Relaxed structures: NaMgAs

In NaMgAs, every Mg atom was replaced by Zn, Hg or Pb. Each began in the structure of NaMgAs, and the atoms and the lattice relaxed within its symmetry.

NaPbAs (P4/nmm), unstable to distortion according to a learned potential, relaxed in PBEsol (VASP) (doubtful):
{"group": "P4/nmm", "origin": 2, "cell": {"a": 4.976, "c": 7.18}, "sites": [["As", "2c", 0.25, 0.25, 0.2327], ["Na", "2c", 0.25, 0.25, 0.638], ["Pb", "2a", 0.25, 0.75, 0]]}
